Relaxed structures from a DFT study of La on Al's site in AlSb (F-43m)

They can include metastable forms and reference structures, such as a clean host or a free molecule. Learned potentials proposed many of the starting structures, and made any amorphous part.

A periodic cell (Al63LaSb64, charge +2), relaxed in r2SCAN+rVV10:
128
Lattice="-12.3163 0 12.3163 0 12.3163 12.3163 -12.3163 12.3163 0" pbc="T T T"
Al -6.085 6.084 0.011
Al -12.297 15.302 3.011
Al -6.204 3.147 3.09
Al -3.065 6.13 3.066
Al -9.247 6.261 3.069
Al -12.351 9.192 3.239
Al -3.28 0.207 3.282
Sb -4.627 4.64 4.63
Sb -7.691 7.743 4.625
Sb -10.777 10.796 4.649
Sb -13.852 13.909 4.691
Al -9.229 3.151 6.114
Al -0.009 6.083 6.087
Al -9.237 15.354 6.148
Al -6.16 0.084 6.161
Al -3.088 3.147 6.206
Al -12.304 6.086 6.23
Al -6.157 6.19 6.161
Al -15.394 9.217 6.206
Al -9.252 9.232 6.187
Al -12.33 12.316 6.194
Al -6.156 12.273 6.159
Sb -7.688 4.641 7.692
Sb -10.781 7.675 7.718
Sb -4.621 7.744 7.695
Sb -13.856 10.764 7.719
Sb -7.714 10.774 7.716
Sb -16.919 13.875 7.719
Sb -10.785 13.859 7.718
Sb -13.853 16.988 7.747
Al -9.036 0.215 9.038
Al -6.111 3.15 9.232
Al -3.066 6.261 9.249
Al -18.425 9.217 9.237
Al -15.386 12.318 9.248
Al -12.325 15.405 9.249
Al -6.147 15.355 9.237
Al -9.218 18.428 9.22
Al -9.251 6.128 9.254
Al -12.32 9.213 9.255
Al -6.186 9.231 9.254
Al -9.252 12.312 9.255
Sb -10.784 4.564 10.787
Sb -13.851 7.66 10.783
Sb -7.715 7.674 10.784
Sb -16.914 10.764 10.778
Sb -10.782 10.758 10.783
Sb -4.646 10.794 10.78
Sb -19.941 13.91 10.784
Sb -13.847 13.853 10.786
Sb -7.715 13.859 10.788
Sb -10.782 16.948 10.783
Sb -16.885 16.99 10.78
Sb -13.805 20.136 10.821
Al -12.315 6.116 12.318
Al -6.227 6.085 12.306
Al -21.387 9.194 12.273
Al -15.378 9.213 12.313
Al -9.253 9.213 12.32
Al -18.438 12.315 12.302
Al -12.314 12.302 12.318
Al -6.193 12.314 12.333
Al -21.618 15.303 12.336
Al -3.011 15.304 12.299
Al -15.383 15.404 12.307
Al -9.247 15.406 12.326
Al -12.313 18.497 12.316
La -12.314 23.532 12.312
Al -3.237 9.191 12.355
Sb -13.848 4.566 13.85
Sb -23.189 13.675 13.76
Sb -16.914 13.857 13.847
Sb -10.785 13.857 13.848
Sb -13.847 16.947 13.847
Sb -10.819 20.136 13.807
Sb -16.916 7.676 13.852
Sb -10.78 7.661 13.854
Sb -19.986 10.796 13.856
Sb -13.849 10.759 13.851
Sb -7.719 10.763 13.858
Sb -4.69 13.908 13.854
Sb -20.053 16.849 13.853
Sb -7.744 16.988 13.856
Sb -17.021 19.913 13.894
Sb -14.404 22.821 14.406
Al -18.446 9.232 15.38
Al -12.313 9.213 15.38
Al -6.204 9.217 15.396
Al -21.573 12.328 15.376
Al -15.376 12.313 15.381
Al -9.247 12.319 15.387
Al -18.482 15.353 15.395
Al -12.306 15.406 15.386
Al -21.571 18.419 15.378
Al -15.41 18.425 15.412
Sb -13.849 7.674 16.918
Sb -16.917 10.774 16.918
Sb -10.775 10.762 16.914
Sb -20.009 13.811 16.94
Sb -13.844 13.859 16.919
Sb -7.718 13.876 16.92
Sb -23.098 16.847 16.894
Sb -16.945 16.884 16.946
Sb -10.778 16.99 16.887
Sb -20.025 19.955 16.924
Sb -13.892 19.913 17.023
Sb -17.016 23.034 17.018
Al -15.379 9.232 18.447
Al -9.235 9.217 18.427
Al -12.3 12.313 18.44
Al -15.395 15.354 18.485
Al -18.473 18.441 18.474
Sb -10.782 13.911 19.942
Sb -23.056 19.912 19.924
Sb -19.945 23.038 19.947
Sb -13.854 10.793 19.988
Sb -16.937 13.81 20.013
Sb -20.004 16.885 20.004
Sb -16.924 19.954 20.026
Sb -13.853 16.85 20.055
Al -12.271 9.193 21.39
Al -15.374 12.326 21.575
Al -12.333 15.305 21.619
Al -15.377 18.421 21.573
Sb -22.543 22.826 22.545
Sb -16.893 16.847 23.099
Sb -19.922 19.911 23.058
Sb -13.76 13.678 23.189

A periodic cell (Al63LaSb64, charge -1, atomic moments summing to 0.3 μB), relaxed in r2SCAN+rVV10:
128
Lattice="-12.3163 0 12.3163 0 12.3163 12.3163 -12.3163 12.3163 0" pbc="T T T"
Al -6.15 3.106 3.099
Al -9.227 6.182 3.092
Al -3.158 0.009 3.165
Al -12.304 9.186 3.174
Sb -4.606 4.647 4.638
Sb -7.683 7.72 4.634
Sb -10.756 10.795 4.621
Sb -13.857 13.872 4.612
Al -0.012 6.067 6.07
Al -12.333 12.31 6.145
Al -6.224 12.304 6.093
Al -9.258 15.366 6.114
Al -6.161 0.006 6.16
Al -9.218 3.106 6.168
Al -12.307 6.175 6.157
Al -6.14 6.19 6.178
Al -9.228 9.261 6.17
Al -15.387 15.406 6.167
Sb -7.679 4.648 7.711
Sb -10.769 7.714 7.7
Sb -4.595 7.733 7.723
Sb -13.867 10.776 7.697
Sb -7.683 10.782 7.723
Sb -10.789 13.848 7.692
Sb -16.938 13.867 7.698
Sb -13.858 16.95 7.72
Al -9.152 0.009 9.162
Al -12.283 3.217 9.166
Al -9.218 6.193 9.25
Al -12.32 9.244 9.237
Al -15.398 12.324 9.236
Al -9.241 12.325 9.243
Al -18.467 15.407 9.248
Al -12.308 15.399 9.241
Al -6.173 15.393 9.236
Al -9.215 18.439 9.23
Al -6.107 9.282 9.276
Al -15.364 18.533 9.27
Sb -10.735 4.639 10.787
Sb -13.864 7.701 10.769
Sb -7.673 7.73 10.782
Sb -16.936 10.776 10.766
Sb -10.777 10.781 10.784
Sb -4.571 10.818 10.84
Sb -20.022 13.873 10.777
Sb -13.852 13.861 10.781
Sb -7.702 13.859 10.793
Sb -10.779 16.946 10.787
Sb -16.912 16.95 10.776
Sb -13.82 20.104 10.815
La -1.069 11.344 11.246
Al -12.329 6.147 12.304
Al -6.249 6.065 12.303
Al -18.478 6.175 12.326
Al -21.458 9.186 12.332
Al -15.396 9.244 12.314
Al -9.239 9.24 12.328
Al -18.488 12.309 12.3
Al -12.309 12.327 12.324
Al -15.392 15.398 12.325
Al -9.23 15.416 12.33
Al -12.304 18.504 12.332
Al -15.467 3.218 12.351
Al -6.154 12.338 12.352
Al -21.724 15.225 12.361
Al -15.514 21.472 12.504
Sb -23.416 13.525 13.533
Sb -10.784 7.685 13.85
Sb -16.94 13.847 13.845
Sb -20.111 16.823 13.812
Sb -13.846 4.64 13.9
Sb -16.933 7.713 13.864
Sb -20.011 10.795 13.878
Sb -13.849 10.781 13.857
Sb -7.701 10.785 13.868
Sb -10.769 13.87 13.864
Sb -4.612 13.888 13.873
Sb -13.846 16.944 13.855
Sb -7.693 16.953 13.873
Sb -17.056 19.88 13.901
Sb -10.765 20.037 13.87
Sb -13.996 22.957 14.142
Al -21.712 12.374 15.237
Al -24.588 15.224 15.226
Al -15.384 6.193 15.417
Al -12.304 9.241 15.396
Al -6.192 9.217 15.41
Al -18.462 9.26 15.406
Al -15.389 12.326 15.394
Al -9.228 12.333 15.408
Al -18.517 15.365 15.376
Al -12.304 15.415 15.404
Al -21.582 18.412 15.368
Al -15.403 18.437 15.419
Sb -23.138 16.824 16.839
Sb -10.767 10.786 16.936
Sb -20.097 13.808 16.851
Sb -13.84 13.859 16.933
Sb -7.689 13.877 16.945
Sb -16.965 16.895 16.922
Sb -10.762 16.953 16.942
Sb -20.04 19.959 16.91
Sb -13.85 7.73 16.961
Sb -16.909 10.782 16.95
Sb -13.873 19.976 16.964
Sb -16.989 23.073 16.967
Al -9.225 9.216 18.443
Al -15.358 9.281 18.527
Al -12.282 12.341 18.483
Al -15.397 15.392 18.462
Al -18.483 18.452 18.466
Al -15.406 21.548 18.476
Sb -17.016 13.865 19.935
Sb -23.052 19.884 19.899
Sb -10.757 13.889 20.023
Sb -20.028 16.895 19.984
Sb -13.871 16.982 19.958
Sb -16.948 20.003 20.001
Sb -19.985 23.071 19.963
Sb -13.792 10.816 20.058
Al -24.447 21.478 21.441
Al -15.419 12.503 21.526
Al -15.404 18.478 21.546
Al -18.473 21.548 21.544
Sb -13.968 14.258 22.981
Sb -22.805 22.958 22.958
Sb -16.992 16.982 23.079
Sb -19.986 19.976 23.076

A periodic cell (Al63LaSb64, charge +1, atomic moments summing to 0.5 μB), relaxed in r2SCAN+rVV10:
128
Lattice="-12.3163 0 12.3163 0 12.3163 12.3163 -12.3163 12.3163 0" pbc="T T T"
Al -6.09 6.099 0.007
Al -6.191 3.132 3.088
Al -9.241 6.239 3.074
Al -3.248 0.161 3.248
Al -12.337 9.176 3.229
Sb -4.62 4.64 4.624
Sb -7.689 7.739 4.627
Sb -10.775 10.795 4.641
Sb -13.848 13.902 4.667
Al -9.227 3.131 6.125
Al -0.002 6.086 6.086
Al -9.234 15.372 6.148
Al -6.157 0.051 6.158
Al -3.084 3.129 6.192
Al -12.308 6.095 6.226
Al -6.154 6.182 6.161
Al -15.398 9.235 6.183
Al -9.246 9.24 6.183
Al -12.329 12.319 6.184
Al -6.159 12.285 6.158
Sb -7.69 4.639 7.696
Sb -10.781 7.688 7.714
Sb -4.618 7.737 7.696
Sb -13.858 10.771 7.714
Sb -7.708 10.78 7.72
Sb -16.924 13.873 7.706
Sb -10.783 13.865 7.708
Sb -13.853 16.979 7.73
Al -9.065 0.159 9.067
Al -6.121 3.129 9.232
Al -15.387 6.141 9.244
Al -9.243 6.148 9.249
Al -3.066 6.24 9.248
Al -18.448 9.235 9.234
Al -15.39 12.325 9.242
Al -12.319 15.41 9.244
Al -6.152 15.374 9.235
Al -9.22 18.446 9.225
Al -12.318 9.23 9.251
Al -6.17 9.24 9.257
Al -9.251 12.324 9.252
Sb -10.777 4.595 10.785
Sb -13.853 7.683 10.779
Sb -7.709 7.687 10.787
Sb -16.917 10.771 10.774
Sb -10.784 10.777 10.786
Sb -4.626 10.799 10.787
Sb -19.962 13.902 10.783
Sb -13.852 13.867 10.778
Sb -7.707 13.865 10.785
Sb -16.9 16.979 10.778
Sb -10.779 16.953 10.782
Sb -13.813 20.115 10.816
Al -12.317 6.139 12.316
Al -6.229 6.085 12.312
Al -21.404 9.18 12.293
Al -15.381 9.231 12.315
Al -9.25 9.229 12.319
Al -18.447 12.318 12.303
Al -12.314 12.326 12.318
Al -6.182 12.321 12.333
Al -21.615 15.32 12.332
Al -15.386 15.41 12.312
Al -9.24 15.412 12.323
Al -12.311 18.495 12.32
La -12.388 23.666 12.253
Al -3.227 9.169 12.357
Sb -13.844 10.777 13.848
Sb -23.179 13.709 13.769
Sb -16.922 13.864 13.848
Sb -10.806 20.11 13.824
Sb -13.848 4.595 13.855
Sb -16.917 7.689 13.851
Sb -10.778 7.68 13.852
Sb -19.991 10.795 13.857
Sb -7.714 10.772 13.858
Sb -10.776 13.868 13.855
Sb -4.668 13.906 13.851
Sb -20.065 16.861 13.857
Sb -13.848 16.951 13.853
Sb -7.725 16.981 13.857
Sb -17.028 19.914 13.885
Sb -14.375 22.769 14.39
Al -24.615 15.322 15.332
Al -15.383 6.149 15.388
Al -18.448 9.241 15.387
Al -12.312 9.229 15.383
Al -6.185 9.233 15.398
Al -21.571 12.335 15.376
Al -15.379 12.323 15.382
Al -9.239 12.326 15.392
Al -18.482 15.371 15.397
Al -12.307 15.411 15.392
Al -21.562 18.449 15.385
Al -15.406 18.444 15.412
Sb -13.844 7.688 16.924
Sb -16.912 10.781 16.925
Sb -10.773 10.772 16.918
Sb -20.01 13.825 16.937
Sb -13.846 13.864 16.925
Sb -7.705 13.875 16.927
Sb -23.09 16.863 16.883
Sb -16.945 16.906 16.943
Sb -10.773 16.981 16.905
Sb -20.019 19.987 16.928
Sb -13.879 19.923 17.024
Sb -17 23.074 16.997
Al -9.232 9.232 18.446
Al -15.374 9.241 18.461
Al -12.299 12.321 18.451
Al -15.397 15.373 18.481
Al -18.473 18.462 18.474
Sb -23.063 19.916 19.921
Sb -19.95 23.073 19.949
Sb -13.844 10.798 20.006
Sb -16.942 13.831 20.007
Sb -10.779 13.905 19.965
Sb -20.005 16.907 20.003
Sb -16.93 19.992 20.018
Sb -13.862 16.878 20.053
Al -12.269 9.174 21.407
Al -15.38 12.344 21.568
Al -12.324 15.352 21.595
Sb -22.569 22.785 22.587
Sb -13.802 13.782 23.148
Sb -16.897 16.881 23.086
Sb -19.926 19.926 23.07
Al -15.355 15.354 24.623

A periodic cell (Al26LaSb27), relaxed in r2SCAN+rVV10:
54
Lattice="9.2372 0 -9.2372 0 9.2372 -9.2372 9.2372 9.2372 0" pbc="T T T"
Al 12.16 12.135 -18.446
Al 15.324 15.303 -18.293
Sb 10.431 10.461 -17.281
Sb 13.724 13.71 -16.934
Sb 16.772 16.749 -16.554
Al 12.145 9.287 -15.569
Al 9.264 12.146 -15.556
Al 12.32 15.37 -15.392
Al 9.307 6.102 -15.266
Al 6.131 9.292 -15.263
Sb 13.73 10.777 -13.986
Sb 10.771 13.724 -13.984
Sb 10.844 7.72 -13.819
Sb 7.751 10.813 -13.793
Sb 16.956 13.82 -13.837
Sb 13.867 16.91 -13.846
Al 15.327 9.416 -12.388
Al 9.41 15.316 -12.385
Al 6.185 6.138 -12.301
Al 12.409 6.208 -12.257
Al 9.275 9.226 -12.283
Al 3.211 9.286 -12.342
Al 12.318 12.314 -12.325
Al 6.241 12.384 -12.241
Sb 16.792 11.098 -10.912
Sb 11.151 16.76 -10.935
Sb 7.72 7.689 -10.766
Sb 13.861 13.838 -10.773
Sb 10.844 4.654 -10.743
Sb 13.974 7.757 -10.7
Sb 4.684 10.814 -10.732
Sb 10.813 10.78 -10.744
Sb 7.789 13.954 -10.685
Al 6.139 3.182 -9.173
Al 3.202 6.112 -9.168
Al 9.266 6.168 -9.217
Al 6.2 9.232 -9.215
Al 12.367 9.268 -9.182
Al 9.301 12.323 -9.182
Sb 10.805 7.715 -7.678
Sb 7.738 10.78 -7.671
Sb 10.829 13.882 -7.652
Sb 7.731 4.664 -7.639
Sb 4.66 7.733 -7.645
Sb 13.904 10.814 -7.646
Al 6.162 12.311 -6.154
Al 3.137 3.116 -6.105
Al 6.219 6.223 -6.075
Al 9.3 9.27 -6.115
Sb 4.688 4.655 -4.561
Sb 10.838 10.806 -4.577
Sb 7.775 7.766 -4.505
Al 0.074 3.155 -3.085
La 8.447 8.404 -0.765

A periodic cell (Al63LaSb64), relaxed in r2SCAN+rVV10:
128
Lattice="-12.3163 0 12.3163 0 12.3163 12.3163 -12.3163 12.3163 0" pbc="T T T"
Al -3.175 3.193 0.021
Al -9.129 9.144 0.021
Al -6.159 3.092 3.096
Al -9.226 6.161 3.096
Al -3.175 0.021 3.192
Al -12.299 9.137 3.198
Sb -4.613 4.636 4.633
Sb -7.686 7.711 4.631
Sb -10.774 10.783 4.619
Sb -13.862 13.871 4.625
Al -0.032 6.066 6.062
Al -12.337 12.302 6.149
Al -6.261 12.305 6.062
Al -9.279 15.366 6.093
Al -9.222 3.088 6.161
Al -6.144 6.178 6.175
Al -9.234 9.247 6.167
Al -15.395 15.407 6.175
Sb -7.684 4.633 7.705
Sb -10.781 7.692 7.684
Sb -4.599 7.723 7.719
Sb -13.874 10.762 7.685
Sb -7.687 10.779 7.715
Sb -10.792 13.847 7.684
Sb -16.945 13.855 7.69
Sb -13.862 16.952 7.722
Al -9.125 0.019 9.143
Al -12.298 3.184 9.153
Al -9.228 6.177 9.237
Al -12.329 9.225 9.223
Al -15.408 12.303 9.224
Al -9.248 12.319 9.233
Al -18.46 15.407 9.24
Al -12.321 15.384 9.234
Al -6.205 15.401 9.219
Al -9.244 18.439 9.217
Al -6.11 9.273 9.266
Al -15.367 18.529 9.27
Sb -10.767 4.631 10.771
Sb -13.873 7.689 10.76
Sb -7.684 7.722 10.773
Sb -16.947 10.762 10.759
Sb -10.789 10.77 10.763
Sb -4.538 10.824 10.822
Sb -13.867 13.845 10.767
Sb -7.707 13.85 10.783
Sb -20.01 13.87 10.772
Sb -10.788 16.928 10.778
Sb -16.915 16.951 10.775
Sb -13.812 20.099 10.827
La -0.812 11.505 11.524
Al -9.41 2.912 12.32
Al -6.26 6.06 12.292
Al -12.336 6.151 12.298
Al -15.408 9.228 12.303
Al -9.25 9.237 12.311
Al -18.485 12.3 12.296
Al -12.326 12.306 12.306
Al -6.151 12.336 12.336
Al -15.399 15.383 12.313
Al -9.24 15.396 12.326
Al -12.3 18.477 12.336
Al -6.168 18.465 12.323
Al -15.49 21.467 12.472
Sb -23.431 13.55 13.524
Sb -10.793 7.69 13.839
Sb -13.869 10.77 13.845
Sb -7.704 10.778 13.845
Sb -16.95 13.845 13.841
Sb -10.786 13.846 13.849
Sb -20.133 16.824 13.795
Sb -13.855 16.925 13.849
Sb -13.867 4.633 13.867
Sb -16.949 7.699 13.852
Sb -20.02 10.787 13.861
Sb -4.618 13.873 13.873
Sb -7.701 16.936 13.869
Sb -17.059 19.889 13.87
Sb -10.767 20.016 13.871
Sb -14.048 22.897 14.214
Al -12.317 2.917 15.226
Al -21.735 12.341 15.219
Al -9.279 6.098 15.356
Al -15.399 6.182 15.406
Al -12.321 9.236 15.383
Al -6.201 9.212 15.393
Al -18.47 9.251 15.4
Al -15.402 12.316 15.384
Al -9.238 12.319 15.394
Al -18.54 15.361 15.357
Al -12.31 15.391 15.397
Al -15.416 18.433 15.395
Sb -20.134 13.804 16.819
Sb -23.16 16.83 16.82
Sb -16.923 10.783 16.948
Sb -10.787 10.779 16.927
Sb -13.857 13.846 16.93
Sb -7.699 13.861 16.934
Sb -16.988 16.898 16.897
Sb -10.767 16.93 16.936
Sb -20.055 19.962 16.896
Sb -13.865 7.728 16.951
Sb -13.881 19.934 16.974
Sb -17.004 23.061 16.967
Al -9.244 9.212 18.433
Al -15.418 15.395 18.436
Al -15.372 9.277 18.525
Al -12.298 12.334 18.481
Al -6.168 12.314 18.469
Al -18.497 18.454 18.451
Al -12.313 18.453 18.473
Al -15.41 21.53 18.466
Sb -17.061 13.882 19.896
Sb -23.087 19.898 19.896
Sb -19.985 23.058 19.947
Sb -10.763 13.87 20.018
Sb -20.056 16.904 19.962
Sb -13.886 16.959 19.954
Sb -16.956 19.992 19.995
Sb -13.819 10.83 20.097
Al -15.488 12.484 21.469
Al -15.413 18.465 21.538
Al -24.487 21.475 21.466
Al -18.484 21.531 21.54
Sb -14.04 14.2 22.92
Sb -22.747 22.909 22.909
Sb -17.004 16.967 23.066
Sb -19.985 19.943 23.068

A periodic cell (Al26LaSb27, charge +2), relaxed in r2SCAN+rVV10:
54
Lattice="9.2372 0 -9.2372 0 9.2372 -9.2372 9.2372 9.2372 0" pbc="T T T"
Sb 10.608 10.635 -17.185
Sb 17.042 17.043 -17.18
Sb 13.841 13.832 -17.001
Al 12.186 9.266 -15.505
Al 18.436 15.492 -15.505
Al 15.367 12.326 -15.427
Sb 10.723 13.737 -14.058
Sb 13.937 16.944 -14.069
Sb 13.778 10.761 -13.976
Sb 16.939 13.915 -13.981
Sb 10.754 7.701 -13.899
Sb 7.674 10.751 -13.912
Al 6.213 6.243 -12.442
Al 9.21 9.224 -12.368
Al 12.193 12.223 -12.44
Al 9.112 3.245 -12.253
Al 12.259 6.206 -12.275
Al 3.321 9.121 -12.311
Al 15.233 9.348 -12.27
Al 6.187 12.254 -12.285
Al 9.311 15.154 -12.329
Sb 13.716 13.956 -11.029
Sb 11.508 16.168 -10.98
Sb 7.69 7.701 -10.798
Sb 10.734 10.748 -10.798
Sb 16.397 11.305 -10.831
Sb 10.748 4.66 -10.717
Sb 13.814 7.725 -10.731
Sb 4.66 10.746 -10.696
Sb 7.71 13.796 -10.718
Al 12.26 3.033 -9.227
Al 9.2 6.206 -9.208
Al 15.399 6.166 -9.239
Al 6.223 9.214 -9.192
Al 12.256 9.256 -9.214
Al 9.253 12.255 -9.199
Al 5.822 3.394 -8.969
Al 3.247 5.996 -8.719
Sb 10.735 7.727 -7.653
Sb 7.655 4.734 -7.607
Sb 7.727 10.748 -7.616
Sb 13.71 10.809 -7.603
Sb 4.771 7.735 -7.507
Sb 10.746 13.697 -7.512
Al 15.489 9.258 -6.351
Al 9.172 2.942 -6.334
Al 12.305 6.122 -6.232
Al 9.249 9.231 -6.043
Al 3.033 2.993 -5.873
Al 6.218 6.175 -5.887
Sb 4.602 4.611 -4.465
Sb 7.784 7.766 -4.351
Sb 10.697 10.664 -4.307
La 9.31 9.136 -1.245

A periodic cell (Al63LaSb64, charge +2), relaxed in r2SCAN+rVV10:
128
Lattice="-12.3163 0 12.3163 0 12.3163 12.3163 -12.3163 12.3163 0" pbc="T T T"
Al -6.152 6.156 0.104
Al -3.271 3.27 0.223
Al -9.021 9.033 0.248
Al -6.186 3.072 3.165
Al -9.212 6.096 3.175
Al -3.073 6.185 3.159
Al -6.095 9.218 3.175
Sb -10.764 10.769 4.594
Sb -13.831 13.835 4.59
Sb -4.609 4.611 4.66
Sb -7.67 7.674 4.667
Al -12.298 6.209 6.119
Al -15.361 9.24 6.138
Al -18.389 12.318 6.101
Al -12.299 12.303 6.141
Al -6.205 12.296 6.12
Al -15.366 15.367 6.15
Al -9.237 15.366 6.128
Al -12.32 18.384 6.095
Al -6.139 6.139 6.214
Al -9.234 9.233 6.156
Al -9.235 3.049 6.284
Al -3.051 9.23 6.275
Sb -10.763 7.697 7.703
Sb -13.832 10.768 7.687
Sb -7.697 10.765 7.702
Sb -16.902 13.837 7.696
Sb -10.762 13.837 7.684
Sb -13.837 16.902 7.696
Sb -7.676 4.605 7.768
Sb -4.605 7.678 7.768
Al -12.355 3.218 9.231
Al -15.384 6.19 9.248
Al -18.41 9.236 9.233
Al -12.3 9.239 9.236
Al -21.372 12.269 9.217
Al -15.361 12.304 9.233
Al -9.236 12.304 9.236
Al -3.209 12.347 9.225
Al -12.298 15.366 9.232
Al -6.184 15.383 9.247
Al -9.228 18.416 9.229
Al -12.264 21.372 9.198
Al -9.234 6.167 9.259
Al -6.167 9.236 9.259
Al -18.427 15.367 9.259
Al -15.362 18.434 9.257
Sb -10.761 4.627 10.818
Sb -13.838 7.705 10.786
Sb -7.698 7.7 10.803
Sb -16.89 10.767 10.784
Sb -10.766 10.768 10.785
Sb -4.622 10.763 10.815
Sb -19.962 13.842 10.829
Sb -13.832 13.838 10.782
Sb -7.7 13.838 10.787
Sb -16.895 16.903 10.804
Sb -10.761 16.898 10.782
Sb -13.831 19.972 10.822
Al -12.311 6.178 12.335
Al -15.367 9.234 12.338
Al -9.236 9.24 12.336
Al -18.412 12.291 12.342
Al -12.298 12.304 12.326
Al -6.168 12.315 12.338
Al -15.357 15.365 12.34
Al -9.227 15.372 12.336
Al -12.282 18.422 12.341
Al -18.459 18.457 12.301
Al -21.562 15.357 12.356
Al -15.36 21.557 12.353
Sb -23.19 13.738 13.69
Sb -13.753 23.178 13.709
Sb -19.996 16.92 13.839
Sb -16.922 19.994 13.838
Sb -13.834 4.675 13.925
Sb -16.902 7.707 13.895
Sb -10.77 7.703 13.881
Sb -19.922 10.779 13.94
Sb -13.835 10.775 13.875
Sb -7.697 10.773 13.879
Sb -16.895 13.838 13.889
Sb -10.768 13.84 13.876
Sb -4.67 13.839 13.933
Sb -13.83 16.904 13.888
Sb -7.699 16.903 13.898
Sb -10.767 19.929 13.939
Al -21.613 12.331 15.329
Al -24.603 15.315 15.321
Al -12.325 21.61 15.336
Al -15.321 24.605 15.335
Al -12.312 9.236 15.421
Al -15.363 12.297 15.432
Al -9.23 12.314 15.421
Al -18.468 15.383 15.387
Al -12.29 15.371 15.432
Al -21.54 18.452 15.377
Al -15.382 18.47 15.386
Al -18.449 21.542 15.377
Sb -20.036 13.832 16.879
Sb -23.081 16.873 16.868
Sb -16.928 16.93 16.916
Sb -19.987 19.989 16.905
Sb -13.836 20.041 16.879
Sb -16.873 23.075 16.877
Sb -13.842 7.729 17
Sb -16.87 10.77 17.013
Sb -10.772 10.775 16.96
Sb -13.832 13.839 16.978
Sb -7.731 13.845 17.007
Sb -10.765 16.875 17.016
Al -21.526 21.527 18.436
Al -12.297 12.303 18.521
Al -15.397 15.399 18.461
Al -18.461 18.464 18.467
Sb -16.998 13.875 19.95
Sb -13.878 17.008 19.945
Sb -23.044 19.904 19.914
Sb -19.911 23.044 19.924
Sb -20.005 16.906 19.983
Sb -16.906 20.009 19.983
Sb -13.794 10.806 20.152
Sb -10.811 13.794 20.169
Sb -22.472 22.467 22.794
Sb -14.344 14.344 22.899
Sb -16.994 16.994 23.071
Sb -19.924 19.93 23.051
La -12.248 12.224 23.537

A periodic cell (Al26LaSb27, charge -1, atomic moments summing to 0.3 μB), relaxed in r2SCAN+rVV10:
54
Lattice="9.2372 0 -9.2372 0 9.2372 -9.2372 9.2372 9.2372 0" pbc="T T T"
Al 12.277 12.286 -18.423
Sb 10.685 10.56 -17.171
Sb 13.794 13.866 -16.898
Sb 16.838 17.012 -16.789
Al 9.28 12.122 -15.563
Al 12.277 9.293 -15.435
Al 15.373 12.364 -15.355
Al 9.144 6.237 -15.294
Al 12.329 15.443 -15.331
Sb 10.785 13.661 -14.032
Sb 13.843 10.773 -13.859
Sb 10.778 7.757 -13.821
Sb 7.718 10.841 -13.822
Sb 16.863 13.925 -13.788
Sb 13.774 17.103 -13.777
Al 9.22 15.145 -12.469
Al 9.19 3.159 -12.302
Al 6.071 6.231 -12.279
Al 12.315 6.221 -12.266
Al 9.228 9.28 -12.273
Al 15.415 9.341 -12.259
Al 12.34 12.328 -12.295
Sb 11.579 15.973 -11.543
Sb 4.627 10.835 -10.755
Sb 10.786 4.649 -10.747
Sb 7.689 7.728 -10.746
Sb 13.863 7.771 -10.732
Sb 10.763 10.834 -10.732
Sb 17.036 10.805 -10.729
Sb 13.984 13.733 -10.705
Sb 7.664 13.939 -10.681
La 9.537 17.559 -9.96
Al 6.27 3.02 -9.176
Al 9.248 6.19 -9.212
Al 6.152 9.278 -9.22
Al 12.309 9.298 -9.186
Al 9.225 12.363 -9.18
Al 3.196 6.017 -9.131
Al 15.335 6.229 -9.108
Sb 4.646 7.711 -7.661
Sb 10.776 7.739 -7.658
Sb 7.678 10.812 -7.652
Sb 13.844 10.856 -7.658
Sb 7.747 4.633 -7.648
Sb 10.698 13.952 -7.614
Al 6.098 0.094 -6.067
Al 3.071 3.174 -6.134
Al 6.213 6.183 -6.103
Al 9.26 9.299 -6.118
Sb 4.628 4.688 -4.574
Sb 10.756 10.898 -4.608
Sb 7.756 7.748 -4.529
Al 6.168 3.137 -3.041
Al 2.852 0.122 -2.883

A periodic cell (Al26LaSb27, charge +1, atomic moments summing to 0.5 μB), relaxed in r2SCAN+rVV10:
54
Lattice="9.2372 0 -9.2372 0 9.2372 -9.2372 9.2372 9.2372 0" pbc="T T T"
Al 15.219 15.283 -18.347
Sb 10.467 10.417 -17.23
Sb 13.679 13.677 -16.931
Sb 16.527 16.68 -16.443
Al 12.197 9.275 -15.508
Al 15.376 12.32 -15.382
Al 9.267 6.157 -15.246
Sb 10.773 13.696 -14.013
Sb 13.774 10.771 -13.932
Sb 13.837 16.913 -13.881
Sb 10.811 7.747 -13.792
Sb 7.719 10.842 -13.787
Sb 16.909 13.834 -13.818
Al 9.371 15.304 -12.466
Al 9.27 3.162 -12.308
Al 6.175 6.193 -12.299
Al 12.375 6.223 -12.251
Al 9.244 9.265 -12.275
Al 15.373 9.404 -12.331
Al 12.326 12.325 -12.332
Sb 11.241 16.722 -11.14
Sb 7.709 7.718 -10.761
Sb 10.787 10.826 -10.756
Sb 16.9 10.976 -10.797
Sb 13.881 13.849 -10.802
Sb 10.813 4.662 -10.748
Sb 13.931 7.78 -10.702
Sb 4.684 10.841 -10.75
Sb 7.765 13.977 -10.703
Al 6.157 3.18 -9.204
Al 3.221 6.166 -9.2
Al 9.245 6.179 -9.226
Al 6.196 9.263 -9.222
Al 12.321 9.297 -9.197
Al 9.275 12.359 -9.192
Sb 7.724 4.668 -7.653
Sb 4.68 7.748 -7.651
Sb 10.776 7.735 -7.695
Sb 7.718 10.821 -7.68
Sb 13.823 10.893 -7.691
Sb 10.771 13.981 -7.7
Al 9.234 2.903 -6.334
Al 12.279 6.136 -6.192
Al 3.086 3.217 -6.147
Al 6.222 6.227 -6.086
Al 9.278 9.295 -6.143
Al 6.043 0.196 -6.04
Sb 4.652 4.704 -4.58
Sb 10.791 10.884 -4.642
Sb 7.769 7.784 -4.531
Al 3.208 0.184 -3.194
Al 6.198 3.2 -3.034
La 8.599 8.217 -0.599
Al 2.887 2.888 -0.003
